Crystal record: Mg3Hg2STe4 (R3m)

This crystal was modelled from Cd3Hg2STe4 (R3m; itself made from CdTe by substitution) by replacing Cd by Mg.

Our DFT code relaxed the cell in PBEsol, with our DFT code's soft PAW datasets, plane waves to 420 eV, Gaussian smearing of 0.02 eV. That geometry also served for the hybrid HSE06 (VASP). A copy was also relaxed with the machine-learned potential PET-OMat-S and r2SCAN (our DFT code).

Computing times, on virtual CPUs of a shared AMD EPYC server
Method | k-points | One run
PBEsol (our DFT code) | 6×6×6 | 75 s on 1 CPU
r2SCAN (our DFT code) | 6×6×6 | 73 s on 1 CPU
HSE06 (VASP) | 3×3×3 | not given
HISS (our DFT code) | 4×4×4 | 2 min on 4 CPUs
PET-OMat-S | n/a | under 1 s on 1 CPU
One run is the wall time to compute the 10-atom cell from scratch, at fixed geometry with those k-points, plus any analysis of its bands, orbitals and charges, which differs between methods. Semilocal runs correct the energies, forces and stresses of HISS (our DFT code) for a coarse k-mesh, and a single run's time leaves them out.

Spin-orbit coupling is left out of the properties listed below, though the crystal holds Hg and Te. The formation energy's elemental references include the S8 molecule.

The crystal is trigonal, R3m (No. 160, hexagonal axes), with a = 4.474 Å, c = 54.654 Å. Its sites are S 3a (0, 0, 0.9475); Mg 3a (0, 0, 0.6058), 3a (0, 0, 0.8003), 3a (0, 0, 0.3980); Te 3a (0, 0, 0.5546), 3a (0, 0, 0.1511), 3a (0, 0, 0.7491), 3a (0, 0, 0.3469); Hg 3a (0, 0, 0.9942), 3a (0, 0, 0.2024).

Band gap (eV): PBEsol gives 0.36, HSE06 gives 1.20, r2SCAN gives 0.78
Formation energy (eV/atom): PBEsol gives −0.598, PET-OMat-S gives −0.619, r2SCAN gives −0.752
Volume per atom (Å³): PBEsol gives 31.59, PET-OMat-S gives 33.07, r2SCAN gives 32.19
Bulk modulus (GPa): PBEsol gives 40, PET-OMat-S gives 36, r2SCAN gives 41
Harmonic-mean electron mass (m_e): PBEsol gives 0.058, r2SCAN gives 0.099
Harmonic-mean hole mass (m_e): PBEsol gives 0.15, r2SCAN gives 0.24

In PBEsol the gap is direct; the valence edge is mainly Te p.

At 0 K, PBEsol finds no imaginary vibration at the zone centre, though r2SCAN finds a vibration that is very soft or unstable.